PtPdSi (P3m1)

This crystal was derived from PtNiSi (P3m1; itself made from Ni2Si by substitution) by replacing Ni by Pd.

Structure relaxed by PBE in our DFT code. Relaxed separately: the machine-learned potential MACE-MPA-0.

Computing times, on virtual CPUs of a shared Intel Xeon (Granite Rapids) server
Method | k-points | One run
PBE (our DFT code) | 12×12×6 | 1.9 min on 1 CPU
TPSS (VASP) | 12×12×6 | not given
MACE-MPA-0 | n/a | under 1 s on 1 CPU
One run is the wall time to compute the 6-atom cell from scratch, at fixed geometry with those k-points, plus any analysis of its bands, orbitals and charges, which differs between methods.

The density of states is a broadened average over interpolated bands, and can be 20% or more from the value at the Fermi level itself.

Method | Formation energy (eV/atom) | Volume per atom (Å³) | Bulk modulus (GPa) | Density of states at E_F (states/eV per atom)
PBE | −0.631 | 15.56 | n/a | 0.28
MACE-MPA-0 | −0.629 | 15.41 | 162 | n/a

It has no band gap in PBE.

At 0 K, MACE-MPA-0 finds no imaginary vibration in a supercell of 48 atoms.

The crystal is trigonal (P3m1). Its primitive cell in extended XYZ format, in Å:
6
Lattice="1.9883 -3.4439 0 -3.9766 0 0 0 0 -6.8158" pbc="T T T"
Si 0 0 -5.663
Si 0 -2.296 -2.328
Pd 0 0 -1.383
Pd -1.988 -1.148 -6.557
Pt 0 -2.296 -4.824
Pt -1.988 -1.148 -3.1